Crystal record: Hf3ZrMo2Ge4 (Amm2)

Hf3ZrMo2Ge4 was modelled from Hf2MoGe2 (P4/mbm) by replacing 25% of the Hf by Zr in an ordered pattern.

Structure relaxed by r2SCAN in the program VASP. Also run on that structure: optB86b-vdW (VASP). Relaxed separately: the machine-learned potential PET-OMat-S.

Computing times, on virtual CPUs of a shared Intel Xeon server
Method | k-points | One run
r2SCAN (VASP) | 5×5×9 | not given
r2SCAN (GPAW) | 5×5×9 | 2.6 min on 8 CPUs
optB86b-vdW (VASP) | 5×5×9 | not given
v2-sregTM (VASP) | 5×5×9 | not given
PET-OMat-S | n/a | under 1 s on 1 CPU
One run is the wall time to compute the 10-atom cell from scratch, at fixed geometry with those k-points, plus any analysis of its bands, orbitals and charges, which differs between methods.

The density of states is a broadened average over interpolated bands, and can be 20% or more from the value at the Fermi level itself.

data_Hf3ZrMo2Ge4
_symmetry_space_group_name_H-M 'Amm2'
_symmetry_Int_Tables_number 38
_cell_length_a 3.788
_cell_length_b 9.589
_cell_length_c 9.601
_cell_angle_alpha 90
_cell_angle_beta 90
_cell_angle_gamma 90
loop_
_atom_site_label
_atom_site_fract_x
_atom_site_fract_y
_atom_site_fract_z
Ge1 0.5 0 0.8696
Ge2 0.5 0 0.1316
Ge3 0.5 0.1321 0.4993
Mo1 0.5 0.2491 0.2501
Zr1 0 0 0.673
Hf1 0 0 0.3263
Hf2 0 0.173 0.0004

Property | Method and value
Formation energy (eV/atom) | r2SCAN gives −0.692, PET-OMat-S gives −0.618
Volume per atom (Å³) | r2SCAN gives 17.44, PET-OMat-S gives 17.68
Bulk modulus (GPa) | PET-OMat-S gives 154
Density of states within 0.4 eV of E_F (states/eV per atom) | r2SCAN gives 0.31, optB86b-vdW gives 0.36

It has no band gap in r2SCAN, and the states at the Fermi level are mainly Mo d and Hf d.

At 0 K, PET-OMat-S finds no imaginary vibration in a supercell of 80 atoms.